In4Al3NAs6 (R3m)

In4Al3NAs6 was built from Ga4Al3NAs6 (R3m; itself made from GaAs by substitution) by replacing Ga by In.

Method
We optimised the atoms and lattice with plane-wave r2SCAN in VASP, keeping the symmetry. For comparison we relaxed it with PBEsol (VASP) and the machine-learned potential PET-OMat-S.

Computing times, on virtual CPUs of a shared Intel Xeon server
Method | k-points | One run
r2SCAN (VASP) | 7×7×7 | 4.5 min on 8 CPUs
PBEsol (VASP) | 7×7×7 | 4.8 min on 4 CPUs
TASK (VASP) | 7×7×7 | 23 min on 6 CPUs
HSE06 (VASP) | 4×4×4 | 56 min on 16 CPUs
PET-OMat-S | n/a | under 1 s on 1 CPU
One run is the wall time to compute the 14-atom cell from scratch, at fixed geometry with those k-points, plus any analysis of its bands, orbitals and charges, which differs between methods.

Structure
The crystal is trigonal (R3m). Its primitive cell in POSCAR format:
In4Al3NAs6
1.0
2.0382 3.5303 0
-2.0382 3.5303 0
0 -2.3536 23.4071
N Al In As
1 3 4 6
Direct
0.6793 0.6793 0.0378
0.2897 0.2897 0.8691
0.1394 0.1394 0.4182
0.4264 0.4264 0.2792
0.0051 0.0051 0.0153
0.5735 0.5735 0.7204
0.8548 0.8548 0.5644
0.7101 0.7101 0.1304
0.9673 0.9673 0.9018
0.2549 0.2549 0.7646
0.5362 0.5362 0.6087
0.8173 0.8173 0.4518
0.1044 0.1044 0.3132
0.3917 0.3917 0.1752

Al has 4 As at 2.43 to 2.48 Å.

Properties
Method | Formation energy (eV/atom) | Volume per atom (Å³) | Bulk modulus (GPa)
r2SCAN | −0.350 | 24.06 | n/a
PBEsol | −0.175 | 23.96 | n/a
PET-OMat-S | −0.207 | 24.90 | 60

It has no band gap in r2SCAN. The tight-binding model GFN1-xTB has no result, as it failed a test of convergence.

Stability
At 0 K, PET-OMat-S finds no imaginary vibration in a supercell of 56 atoms.